Relaxed structures: Na3LiI4

One point defect at a time was put into Na3LiI4: Li vacancy; Na vacancy (site 1 of 2). The perfect cell has 32 atoms. Its lattice was held, and the atoms relaxed.

Na3LiI4 (Cmmm), relaxed in r2SCAN:
{"group": "Cmmm", "cell": {"a": 9.008, "b": 12.717, "c": 4.491}, "sites": [["I", "4h", 0.2391, 0.5, 0.5], ["I", "4i", 0, 0.2559, 0], ["Li", "2b", 0, 0.5, 0], ["Na", "2a", 0, 0, 0], ["Na", "4f", 0.25, 0.25, 0.5]]}

Na3LiI4 (Cmmm), relaxed in PBEsol:
{"group": "Cmmm", "cell": {"a": 8.913, "b": 12.571, "c": 4.435}, "sites": [["I", "4h", 0.2363, 0.5, 0.5], ["I", "4i", 0, 0.2576, 0], ["Li", "2b", 0, 0.5, 0], ["Na", "2a", 0, 0, 0], ["Na", "4f", 0.25, 0.25, 0.5]]}

A neutral Li vacancy in Na3LiI4 (Cmmm), 32-atom cell, relaxed in r2SCAN:
{"group": "Immm", "cell": {"a": 9.008, "b": 12.717, "c": 17.963}, "sites": [["I", "4g", 0, 0.2553, 0], ["I", "4h", 0, 0.2465, 0.5], ["I", "8l", 0, 0.2574, 0.2496], ["I", "8m", 0.2363, 0.5, 0.1244], ["I", "8m", 0.2466, 0.5, 0.3697], ["Li", "2d", 0, 0.5, 0], ["Li", "4j", 0, 0.5, 0.2566], ["Na", "2a", 0, 0, 0], ["Na", "2c", 0, 0, 0.5], ["Na", "4i", 0, 0, 0.253], ["Na", "16o", 0.2475, 0.2519, 0.3762]]}

A neutral Li vacancy in Na3LiI4 (Cmmm), 32-atom cell, relaxed in PBEsol:
{"group": "Immm", "cell": {"a": 8.913, "b": 12.571, "c": 17.741}, "sites": [["I", "4g", 0, 0.2575, 0], ["I", "4h", 0, 0.2469, 0.5], ["I", "8l", 0, 0.2591, 0.2495], ["I", "8m", 0.2331, 0.5, 0.1245], ["I", "8m", 0.2448, 0.5, 0.369], ["Li", "2d", 0, 0.5, 0], ["Li", "4j", 0, 0.5, 0.253], ["Na", "2a", 0, 0, 0], ["Na", "2c", 0, 0, 0.5], ["Na", "4i", 0, 0, 0.2532], ["Na", "16o", 0.2474, 0.2519, 0.3761]]}

A neutral Na vacancy (site 1 of 2) in Na3LiI4 (Cmmm), 32-atom cell, relaxed in r2SCAN:
{"group": "Immm", "cell": {"a": 9.008, "b": 12.717, "c": 17.963}, "sites": [["I", "4g", 0, 0.269, 0], ["I", "4h", 0, 0.2544, 0.5], ["I", "8l", 0, 0.2545, 0.2503], ["I", "8m", 0.2317, 0.5, 0.374], ["I", "8m", 0.2427, 0.5, 0.1273], ["Li", "2b", 0, 0.5, 0.5], ["Li", "2d", 0, 0.5, 0], ["Li", "4j", 0, 0.5, 0.2567], ["Na", "2c", 0, 0, 0.5], ["Na", "4i", 0, 0, 0.2456], ["Na", "16o", 0.2469, 0.2483, 0.1235]]}

A neutral Na vacancy (site 1 of 2) in Na3LiI4 (Cmmm), 32-atom cell, relaxed in PBEsol:
{"group": "Immm", "cell": {"a": 8.913, "b": 12.571, "c": 17.741}, "sites": [["I", "4g", 0, 0.2705, 0], ["I", "4h", 0, 0.2564, 0.5], ["I", "8l", 0, 0.2564, 0.2505], ["I", "8m", 0.2288, 0.5, 0.3739], ["I", "8m", 0.2399, 0.5, 0.1275], ["Li", "2b", 0, 0.5, 0.5], ["Li", "2d", 0, 0.5, 0], ["Li", "4j", 0, 0.5, 0.2535], ["Na", "2c", 0, 0, 0.5], ["Na", "4i", 0, 0, 0.2457], ["Na", "16o", 0.2468, 0.2484, 0.1235]]}
